Relaxed structures: CaGa4O7

One point defect at a time was put into CaGa4O7: O vacancy (site 1 of 4); O vacancy (site 4 of 4); Ga vacancy (site 1 of 2). The perfect cell has 24 atoms. Its lattice was held, and the atoms relaxed.

A neutral O vacancy (site 1 of 4) in CaGa4O7 (C2/c), 24-atom cell, relaxed in PBE (VASP):
23
Lattice="5.6878 0 0 -1.6606 -4.6167 -6.4325 -1.6606 4.6167 -6.4325" pbc="T T T"
Ga -1.572 -0.624 -11.607
Ga 1.284 0.58 -11.293
O 2.501 -0.609 -10.461
O -0.451 0.611 -10.538
Ga 2.337 -0.828 -8.573
Ga -0.551 0.814 -8.637
O 1.176 0.522 -7.954
O -1.352 2.328 -7.964
O 1.527 -2.355 -7.862
O -1.645 -0.53 -7.902
Ca -0.239 -1.592 -6.432
Ca 2.605 1.795 -6.433
O 2.605 4.266 -6.433
O 3.684 -2.355 -5.003
O 1.168 -0.53 -4.963
O 4.034 0.522 -4.911
O 0.875 2.328 -4.901
Ga 2.874 -0.828 -4.293
Ga 0.074 0.814 -4.228
O 2.71 -0.609 -2.404
O -0.026 0.611 -2.327
Ga 3.927 0.58 -1.572
Ga 1.094 -0.624 -1.258

A neutral O vacancy (site 4 of 4) in CaGa4O7 (C2/c), 24-atom cell, relaxed in PBE (VASP):
23
Lattice="5.6878 0 0 -1.6606 -4.6167 -6.4325 -1.6606 4.6167 -6.4325" pbc="T T T"
Ga -1.445 -0.6 -11.361
Ga 1.393 0.584 -11.361
O 2.564 -0.591 -10.415
O -0.274 0.543 -10.4
Ga 2.455 -0.803 -8.514
Ga -0.372 0.792 -8.512
O 1.584 -2.322 -7.892
O -1.493 -0.57 -7.869
O 1.385 0.618 -7.909
O -1.139 2.367 -7.902
O -0.397 -4.267 -6.418
Ca -0.243 -1.913 -6.409
Ca 2.664 1.912 -6.439
O 2.43 4.273 -6.441
O 0.794 2.278 -5.007
O 3.625 -2.28 -4.879
O 1.015 -0.629 -4.899
O 3.828 0.62 -4.89
Ga -0.084 0.796 -4.354
Ga 2.75 -0.772 -4.237
O -0.206 0.543 -2.473
Ga 1.176 -0.528 -1.666
Ga 3.731 0.514 -1.652

A neutral Ga vacancy (site 1 of 2) in CaGa4O7 (C2/c), 24-atom cell, spin-polarized, relaxed in PBE (VASP):
23
Lattice="5.6878 0 0 -1.6606 -4.6167 -6.4325 -1.6606 4.6167 -6.4325" pbc="T T T"
Ga -1.354 -0.594 -11.378
Ga 1.544 0.509 -11.241
O 2.78 -0.547 -10.374
O -0.156 0.471 -10.364
Ga -0.619 0.864 -8.606
O -1.361 2.474 -8.102
O 1.242 -2.623 -7.72
O -1.851 -0.256 -7.736
O 0.889 0.526 -7.531
Ca 2.655 1.762 -6.605
O -0.134 -4.215 -6.508
Ca -0.313 -1.66 -6.445
O 2.719 4.196 -6.377
O 0.836 2.268 -5.15
O 3.944 0.52 -5.064
O 3.659 -2.34 -5.024
O 1.026 -0.635 -4.814
Ga 2.813 -0.844 -4.386
Ga -0.036 0.844 -4.366
O 2.794 -0.68 -2.482
O -0.141 0.728 -2.463
Ga 1.087 -0.495 -1.666
Ga 3.93 0.507 -1.49
